Relaxed structures: SnPt2S2Se4

One point defect at a time was put into SnPt2S2Se4: S vacancy (next to 3 Sn); Se vacancy (site 4 of 4). The perfect cell has 36 atoms. Its lattice was held, and the atoms relaxed.

SnPt2S2Se4 (P3m1), relaxed in rVV10:
{"group": "P3m1", "cell": {"a": 3.796, "c": 16.187}, "sites": [["Pt", "1a", 0, 0, 0.3499], ["Pt", "1a", 0, 0, 0.6539], ["S", "1b", "1/3", "2/3", 0.581], ["S", "1b", "1/3", "2/3", 0.8982], ["Se", "1b", "1/3", "2/3", 0.2672], ["Se", "1c", "2/3", "1/3", 0.0927], ["Se", "1c", "2/3", "1/3", 0.4314], ["Se", "1c", "2/3", "1/3", 0.7349], ["Sn", "1a", 0, 0, 0.9909]]}

A neutral S vacancy (next to 3 Sn) in SnPt2S2Se4 (P3m1), 36-atom cell, relaxed in r2SCAN+D3(BJ):
35
Lattice="7.398 0 0 -3.699 6.4069 0 0 0 16.5917" pbc="T T T"
Sn 3.699 0.074 0.167
Sn 0 0.338 0.71
S 3.699 2.241 1.56
S -1.693 5.156 1.65
S 1.694 5.156 1.65
Se 1.835 0.995 4.43
Se 5.563 0.995 4.43
Se 0 4.154 4.448
Se 3.699 4.192 4.454
Pt 1.849 3.12 5.749
Pt 5.549 3.12 5.749
Pt 0 6.319 5.712
Pt 3.699 6.326 5.744
S 3.699 2.037 6.904
S 0 2.057 6.916
S -1.842 5.263 6.899
S 1.842 5.263 6.899
Se 1.849 1.034 9.447
Se 5.55 1.034 9.447
Se 0 4.237 9.446
Se 3.699 4.233 9.446
Pt 0 6.376 10.748
Pt 3.699 6.373 10.748
Pt 1.849 3.169 10.751
Pt 5.549 3.169 10.751
Se 0 2.098 12.069
Se 3.699 2.105 12.075
Se -1.846 5.31 12.068
Se 1.846 5.31 12.068
Se 0 4.369 15.048
Se 1.835 1.188 15.199
Se 5.563 1.188 15.199
Se 3.699 4.784 15.158
Sn 2 3.404 16.501
Sn 5.398 3.404 16.501

A neutral S vacancy (next to 3 Sn) in SnPt2S2Se4 (P3m1), 36-atom cell, relaxed in rVV10:
35
Lattice="7.591 0 0 -3.7955 6.574 0 0 0 16.1865" pbc="T T T"
Sn 3.796 0.091 0.169
Sn 0 0.351 0.761
S 3.796 2.293 1.611
S -1.735 5.313 1.706
S 1.735 5.313 1.706
Se 1.879 1.017 4.236
Se 5.712 1.017 4.236
Se 0 4.242 4.259
Se 3.796 4.294 4.266
Pt 0 6.476 5.531
Pt 1.898 3.195 5.58
Pt 5.693 3.195 5.58
Pt 3.796 6.486 5.571
S 3.796 2.077 6.745
S -1.89 5.396 6.737
S 1.89 5.396 6.737
S 0 2.106 6.76
Se 1.897 1.063 9.191
Se 5.695 1.063 9.191
Se 0 4.349 9.19
Se 3.796 4.343 9.192
Pt 1.897 3.252 10.514
Pt 5.694 3.252 10.514
Pt 0 6.544 10.507
Pt 3.796 6.54 10.509
Se 0 2.151 11.849
Se -1.891 5.453 11.847
Se 1.891 5.453 11.847
Se 3.796 2.16 11.859
Se 0 4.493 14.605
Se 3.796 4.905 14.741
Se 1.861 1.215 14.768
Se 5.73 1.215 14.768
Sn 2.043 3.499 16.106
Sn 5.548 3.499 16.106

A neutral Se vacancy (site 4 of 4) in SnPt2S2Se4 (P3m1), 36-atom cell, relaxed in r2SCAN+D3(BJ):
{"group": "P3m1", "cell": {"a": 7.398, "c": 16.592}, "sites": [["Pt", "1b", "1/3", "2/3", 0.3517], ["Pt", "1b", "1/3", "2/3", 0.6492], ["Pt", "3d", 0.3334, 0.1667, 0.3499], ["Pt", "3d", 0.3369, 0.1684, 0.647], ["S", "1a", 0, 0, 0.0949], ["S", "1a", 0, 0, 0.4203], ["S", "3d", 0.0017, 0.5009, 0.0937], ["S", "3d", 0.5015, 0.0031, 0.4211], ["Se", "1c", "2/3", "1/3", 0.2712], ["Se", "1c", "2/3", "1/3", 0.568], ["Se", "1c", "2/3", "1/3", 0.9094], ["Se", "3d", 0.1646, 0.3293, 0.9082], ["Se", "3d", 0.1648, 0.3296, 0.5727], ["Se", "3d", 0.1675, 0.335, 0.2725], ["Se", "3d", 0.5006, 0.0012, 0.7286], ["Sn", "1b", "1/3", "2/3", 0.0033], ["Sn", "3d", 0.3332, 0.1666, 0.0062]]}

A neutral Se vacancy (site 4 of 4) in SnPt2S2Se4 (P3m1), 36-atom cell, relaxed in rVV10:
{"group": "P3m1", "cell": {"a": 7.591, "c": 16.187}, "sites": [["Pt", "1b", "1/3", "2/3", 0.3482], ["Pt", "1b", "1/3", "2/3", 0.6531], ["Pt", "3d", "1/3", "1/6", 0.3461], ["Pt", "3d", 0.3369, 0.1684, 0.6507], ["S", "1a", 0, 0, 0.1009], ["S", "1a", 0, 0, 0.4194], ["S", "3d", 0.003, 0.5015, 0.0986], ["S", "3d", 0.5018, 0.0037, 0.4201], ["Se", "1c", "2/3", "1/3", 0.2643], ["Se", "1c", "2/3", "1/3", 0.5681], ["Se", "1c", "2/3", "1/3", 0.9062], ["Se", "3d", 0.1623, 0.3246, 0.9037], ["Se", "3d", 0.1645, 0.3291, 0.5736], ["Se", "3d", 0.1674, 0.3349, 0.266], ["Se", "3d", 0.5007, 0.0014, 0.7353], ["Sn", "1b", "1/3", "2/3", 0.0014], ["Sn", "3d", 0.3334, 0.1667, 0.0078]]}
